Relaxed structures: GdPtSi

In GdPtSi, every Gd atom was replaced by Sc or Lu. Each began in the structure of GdPtSi, and the atoms and the lattice relaxed within its symmetry.

GdPtSi (I41md), spin-polarized, relaxed in PBEsol (VASP):
{"group": "I4_1md", "cell": {"a": 4.086, "c": 14.325}, "sites": [["Gd", "4a", 0, 0, 0.9997], ["Pt", "4a", 0, 0, 0.5859], ["Si", "4a", 0, 0, 0.4196]]}

GdPtSi (I41md), spin-polarized, relaxed in r2SCAN (VASP):
{"group": "I4_1md", "cell": {"a": 4.131, "c": 14.339}, "sites": [["Gd", "4a", 0, 0, 0.9997], ["Pt", "4a", 0, 0, 0.5862], ["Si", "4a", 0, 0, 0.4192]]}

ScPtSi (I41md), unstable to distortion according to a learned potential, relaxed in r2SCAN (VASP):
{"group": "I4_1md", "cell": {"a": 3.878, "c": 14.449}, "sites": [["Pt", "4a", 0, 0, 0.5832], ["Sc", "4a", 0, 0, 0.0004], ["Si", "4a", 0, 0, 0.4216]]}

LuPtSi (I41md), relaxed in r2SCAN (VASP):
{"group": "I4_1md", "cell": {"a": 4.023, "c": 14.268}, "sites": [["Lu", "4a", 0, 0, 0.0002], ["Pt", "4a", 0, 0, 0.5851], ["Si", "4a", 0, 0, 0.4198]]}

ScPtSi (I41md), held on the lattice of GdPtSi, relaxed in PBEsol (VASP):
{"group": "I4_1md", "cell": {"a": 4.087, "c": 14.324}, "sites": [["Pt", "4a", 0, 0, 0.5862], ["Sc", "4a", 0, 0, 0.999], ["Si", "4a", 0, 0, 0.42]]}

ScPtSi (I41md), held on the lattice of GdPtSi, relaxed in r2SCAN (VASP):
{"group": "I4_1md", "cell": {"a": 4.132, "c": 14.338}, "sites": [["Pt", "4a", 0, 0, 0.5865], ["Sc", "4a", 0, 0, 0.9992], ["Si", "4a", 0, 0, 0.4195]]}
